Hf6C2S (P-31m)

Hf6C2S was modelled from Hf6C2N (P-31m) by replacing N by S.

VASP relaxed the cell in r2SCAN, with PBE PAW potentials (C, S, Hf_pv), a 520 eV cutoff, Gaussian smearing of 0.1 eV. A copy was also relaxed with PBEsol (GPAW) and the machine-learned potential SevenNet-0.

Computing times, on virtual CPUs of a shared Intel Xeon server
Method | k-points | One run
r2SCAN (VASP) | 7×7×6 | not given
r2SCAN (GPAW) | 7×7×6 | 4.3 min on 8 CPUs
PBEsol (GPAW) | 7×7×6 | 5.7 min on 2 CPUs
r2SCAN-L (VASP) | 7×7×6 | not given
SevenNet-0 | n/a | under 1 s on 1 CPU
One run is the wall time to compute the 9-atom cell from scratch, at fixed geometry with those k-points, plus any analysis of its bands, orbitals and charges, which differs between methods.

The formation energy's elemental references include diamond-cubic C and the S8 molecule. The density of states is a broadened average over interpolated bands, and can be 20% or more from the value at the Fermi level itself.

Formation energy (eV/atom): r2SCAN gives −0.874, PBEsol gives −0.782, SevenNet-0 gives −0.852
Volume per atom (Å³): r2SCAN gives 17.26, PBEsol gives 17.01, SevenNet-0 gives 17.60
Bulk modulus (GPa): SevenNet-0 gives 151
Density of states at E_F (states/eV per atom): r2SCAN gives 0.83, PBEsol gives 0.93

It has no band gap in r2SCAN, and the states at the Fermi level are mainly Hf d.

At 0 K, SevenNet-0 finds no imaginary vibration in a supercell of 72 atoms.

The crystal is trigonal (P-31m). Its primitive cell in extended XYZ format, in Å:
9
Lattice="5.7985 0 0 -2.8992 5.0216 0 0 0 5.3351" pbc="T T T"
C 0 3.348 0
C 2.899 1.674 0
S 0 0 0
Hf 2.059 0 1.346
Hf 3.739 0 3.989
Hf -1.03 1.783 1.346
Hf -1.87 3.238 3.989
Hf 1.87 3.238 1.346
Hf 1.03 1.783 3.989